Computed properties of Zr2CrIr2CuGa2 (P-4m2)

This crystal was modelled from Ti2CrIr2CuGa2 (P-4m2) by replacing Ti by Zr.

PBEsol: plane-wave DFT (GPAW), gave the structure
MACE-MPA-0: machine-learned potential, relaxed for itself
r2SCAN: meta-GGA DFT (VASP), at the PBEsol geometry

Computing times, on virtual CPUs of a shared Intel Xeon server
Method | k-points | One run
PBEsol (GPAW) | 9×9×6 | 1.9 min on 8 CPUs
r2SCAN (VASP) | 9×9×6 | not given
v2-sregTM (VASP) | 9×9×6 | not given
MACE-MPA-0 | n/a | under 1 s on 1 CPU
PBEsol+DMFT (w2dynamics) | 10×10×6 | not given
One run is the wall time to compute the 8-atom cell from scratch, at fixed geometry with those k-points, plus any analysis of its bands, orbitals and charges, which differs between methods. DMFT's k-points and times are for primitive cells, which can have fewer atoms, and one run covers its bands and all the iterations of its loop.

The density of states is a broadened average over interpolated bands, and can be 20% or more from the value at the Fermi level itself. The spins were started parallel, and another order may lie lower.

Property | Method and value
Formation energy (eV/atom) | MACE-MPA-0 gives −0.479
Spin moment per atom (μB) | PBEsol gives 0.23, r2SCAN gives 0.38
Volume per atom (Å³) | PBEsol gives 15.16, MACE-MPA-0 gives 15.92
Bulk modulus (GPa) | MACE-MPA-0 gives 173
Density of states at E_F (states/eV per atom) | PBEsol gives 0.49, r2SCAN gives 0.38

It has no band gap in PBEsol. Dynamical mean-field theory (PBEsol+DMFT in w2dynamics; U = 4.5 eV and J = 0.7 eV on Cr d) describes the paramagnet at 600 K. Such results depend on U and J. The paramagnet is a bad metal, in which d electrons of Cr scatter too strongly to form quasiparticles, so it has no mass enhancement. It has unscreened d moments of up to 2.2 μB.

At 0 K, MACE-MPA-0 finds it unstable, with imaginary vibration in a supercell of 64 atoms (down to 36i cm⁻¹).

data_Zr2CrIr2CuGa2
_symmetry_space_group_name_H-M 'P-4m2'
_symmetry_Int_Tables_number 115
_cell_length_a 4.412
_cell_length_b 4.412
_cell_length_c 6.232
_cell_angle_alpha 90
_cell_angle_beta 90
_cell_angle_gamma 90
loop_
_atom_site_label
_atom_site_fract_x
_atom_site_fract_y
_atom_site_fract_z
Zr1 0.5 0 0.2521
Cr1 0 0 0
Cu1 0.5 0.5 0.5
Ga1 0 0.5 0.2495
Ir1 0.5 0.5 0
Ir2 0 0 0.5